TaPtSi4 (Amm2)

TaPtSi4 was derived from TiNiSi4 (Amm2; itself made from TiSi2 by substitution) by replacing Ni by Pt, then replacing Ti by Ta.

Structure relaxed by PBEsol in the program GPAW.

Computing times, on virtual CPUs of a shared server
Method | k-points | One run
PBEsol (GPAW) | 11×9×11 | 2.3 min on 8 CPUs
r2SCAN (VASP) | 11×9×11 | not given
One run is the wall time to compute the 6-atom cell from scratch, at fixed geometry with those k-points, plus any analysis of its bands, orbitals and charges, which differs between methods.

A machine-learned potential finds that this structure, once disturbed, distorts and gains at least 72 meV per atom. The density of states is a broadened average over interpolated bands, and can be 20% or more from the value at the Fermi level itself.

Method | Formation energy (eV/atom) | Volume per atom (Å³) | Density of states at E_F (states/eV per atom)
PBEsol | −0.222 | 14.37 | 0.45

It has no band gap in PBEsol. The machine-learned potential PET-MAD-S 1.6 has no result, as it relaxes the parent to another structure.

The crystal is orthorhombic (Amm2). Its primitive cell in POSCAR format:
TaPtSi4
1.0
0 -3.3691 0
4.3347 0 0
0 1.6845 5.9055
Si Ta Pt
4 1 1
Direct
0.4255 0.5 0.851
0.5674 0 0.1348
0.771 0.5 0.5421
0.2338 0 0.4675
0.0983 0.5 0.1966
0.904 0 0.8079